Relaxed structures: Sr3CaFe4O12

In Sr3CaFe4O12, one Sr atom in 6 (site 3 of 3) was replaced by K or Ba. All runs used one cell of 40 atoms, in which the atoms and the lattice relaxed.

Sr3CaFe4O12 (Amm2), spin-polarized, relaxed in PBEsol:
{"group": "Amm2", "cell": {"a": 7.51, "b": 7.515, "c": 7.554}, "sites": [["Ca", "2b", 0.5, 0, 0.9946], ["Fe", "8f", 0.2517, 0.2499, 0.7475], ["O", "4c", 0.2375, 0, 0.7491], ["O", "4c", 0.2698, 0, 0.2412], ["O", "4d", 0, 0.2361, 0.2482], ["O", "4e", 0.5, 0.2317, 0.7521], ["O", "8f", 0.2532, 0.25, 0.9976], ["Sr", "2a", 0, 0, 0.4987], ["Sr", "2a", 0, 0, 0.9977], ["Sr", "2b", 0.5, 0, 0.4971]]}

Sr3CaFe4O12 (Amm2), spin-polarized, relaxed in HSE06:
{"group": "Amm2", "cell": {"a": 7.643, "b": 7.625, "c": 7.64}, "sites": [["Ca", "2b", 0.5, 0, 0.9938], ["Fe", "8f", 0.2517, 0.2499, 0.7475], ["O", "4c", 0.2386, 0, 0.75], ["O", "4c", 0.2688, 0, 0.2411], ["O", "4d", 0, 0.2368, 0.2481], ["O", "4e", 0.5, 0.2326, 0.7518], ["O", "8f", 0.253, 0.2491, 0.4977], ["Sr", "2a", 0, 0, 0.4989], ["Sr", "2a", 0, 0, 0.9978], ["Sr", "2b", 0.5, 0, 0.497]]}

Sr3CaFe4O12 (Amm2), spin-polarized, relaxed in HSE12:
{"group": "Amm2", "cell": {"a": 7.635, "b": 7.618, "c": 7.63}, "sites": [["Ca", "2b", 0.5, 0, 0.994], ["Fe", "8f", 0.2516, 0.25, 0.7475], ["O", "4c", 0.2397, 0, 0.7498], ["O", "4c", 0.2677, 0, 0.2416], ["O", "4d", 0, 0.2378, 0.248], ["O", "4e", 0.5, 0.2337, 0.7516], ["O", "8f", 0.2531, 0.2494, 0.4976], ["Sr", "2a", 0, 0, 0.4988], ["Sr", "2a", 0, 0, 0.9977], ["Sr", "2b", 0.5, 0, 0.4971]]}

K substituting for Sr (site 3 of 3) in Sr3CaFe4O12 (Amm2), 1 in 6, spin-polarized, relaxed in PBEsol (doubtful: the k-mesh, or the interpolation on it, may be too coarse):
{"group": "Imm2", "cell": {"a": 7.51, "b": 15.007, "c": 7.523}, "sites": [["Ca", "2a", 0, 0, 0.005], ["Ca", "2b", 0, 0.5, 0.0052], ["Fe", "8e", 0.2488, 0.3765, 0.2536], ["Fe", "8e", 0.249, 0.3764, 0.7513], ["K", "2b", 0, 0.5, 0.5028], ["O", "4c", 0.2337, 0, 0.2524], ["O", "4c", 0.2411, 0.5, 0.244], ["O", "4d", 0, 0.1178, 0.7571], ["O", "4d", 0, 0.1294, 0.252], ["O", "4d", 0, 0.3698, 0.2471], ["O", "4d", 0, 0.3803, 0.7626], ["O", "8e", 0.2405, 0.2499, 0.7517], ["O", "8e", 0.2449, 0.1251, 0.0024], ["O", "8e", 0.2494, 0.124, 0.5024], ["Sr", "2a", 0, 0, 0.5034], ["Sr", "4d", 0, 0.25, 0.002], ["Sr", "4d", 0, 0.2505, 0.5017]]}

K substituting for Sr (site 3 of 3) in Sr3CaFe4O12 (Amm2), 1 in 6, spin-polarized, relaxed in HSE06:
{"group": "Imm2", "cell": {"a": 7.626, "b": 15.192, "c": 7.627}, "sites": [["Ca", "2a", 0, 0, 0.9956], ["Ca", "2b", 0, 0.5, 0.9956], ["Fe", "8e", 0.249, 0.3763, 0.7465], ["Fe", "8e", 0.2491, 0.3763, 0.2484], ["K", "2b", 0, 0.5, 0.4974], ["O", "4c", 0.2393, 0, 0.7451], ["O", "4c", 0.2483, 0.5, 0.7543], ["O", "4d", 0, 0.1211, 0.2455], ["O", "4d", 0, 0.1266, 0.7477], ["O", "4d", 0, 0.3722, 0.7536], ["O", "4d", 0, 0.3771, 0.2394], ["O", "8e", 0.2434, 0.1254, 0.9975], ["O", "8e", 0.2454, 0.2499, 0.2479], ["O", "8e", 0.2496, 0.3761, 0.9978], ["Sr", "2a", 0, 0, 0.497], ["Sr", "4d", 0, 0.25, 0.9977], ["Sr", "4d", 0, 0.2508, 0.4978]]}

Ba substituting for Sr (site 3 of 3) in Sr3CaFe4O12 (Amm2), 1 in 6, spin-polarized, relaxed in PBEsol:
{"group": "Imm2", "cell": {"a": 7.558, "b": 15.086, "c": 7.565}, "sites": [["Ba", "2b", 0, 0.5, 0.5027], ["Ca", "2a", 0, 0, 0.0044], ["Ca", "2b", 0, 0.5, 0.0046], ["Fe", "8e", 0.2487, 0.1248, 0.2537], ["Fe", "8e", 0.2488, 0.1248, 0.7512], ["O", "4c", 0.2382, 0, 0.2537], ["O", "4c", 0.246, 0.5, 0.2451], ["O", "4d", 0, 0.1205, 0.7546], ["O", "4d", 0, 0.128, 0.2528], ["O", "4d", 0, 0.372, 0.2474], ["O", "4d", 0, 0.3784, 0.7612], ["O", "8e", 0.2437, 0.2499, 0.752], ["O", "8e", 0.244, 0.1248, 0.0024], ["O", "8e", 0.2496, 0.1245, 0.5024], ["Sr", "2a", 0, 0, 0.503], ["Sr", "4d", 0, 0.25, 0.0023], ["Sr", "4d", 0, 0.2503, 0.5021]]}
